Orthorhombic Cu3Pt9Al4 from first principles

Cu3Pt9Al4 was built from Pt3Al (P4/mbm) by replacing 25% of the Pt by Pd in an ordered pattern, then replacing Pd by Cu.

Method
We optimised the atoms and lattice with plane-wave r2SCAN in VASP, keeping the symmetry. For comparison we relaxed it with the machine-learned potential SevenNet-l3i5.

Computing times, on virtual CPUs of a shared Intel Xeon server
Method | k-points | One run
r2SCAN (VASP) | 6×6×4 | 3.5 min on 12 CPUs
SevenNet-l3i5 | n/a | under 1 s on 1 CPU
One run is the wall time to compute the 16-atom cell from scratch, at fixed geometry with those k-points, plus any analysis of its bands, orbitals and charges, which differs between methods.

The density of states is a broadened average over interpolated bands, and can be 20% or more from the value at the Fermi level itself.

Structure
data_Cu3Pt9Al4
_symmetry_space_group_name_H-M 'Amm2'
_symmetry_Int_Tables_number 38
_cell_length_a 8.031
_cell_length_b 7.697
_cell_length_c 7.314
_cell_angle_alpha 90
_cell_angle_beta 90
_cell_angle_gamma 90
loop_
_atom_site_label
_atom_site_fract_x
_atom_site_fract_y
_atom_site_fract_z
Al1 0.2654 0 0.4989
Al2 0.2548 0 0.0005
Pt1 0.2517 0.2548 0.2472
Cu1 0 0 0.6987
Pt2 0 0 0.3152
Pt3 0 0.1946 0.0008
Pt4 0.5 0 0.7607
Pt5 0.5 0 0.2387
Cu2 0.5 0.2428 0.4988

Properties
Method | Formation energy (eV/atom) | Volume per atom (Å³) | Bulk modulus (GPa) | Density of states within 0.4 eV of E_F (states/eV per atom)
r2SCAN | −0.708 | 14.13 | n/a | 0.34
SevenNet-l3i5 | −0.668 | 14.52 | 199 | n/a

It has no band gap in r2SCAN, and the states at the Fermi level are mainly Pt d.

Stability
At 0 K, SevenNet-l3i5 finds no imaginary vibration in a supercell of 64 atoms.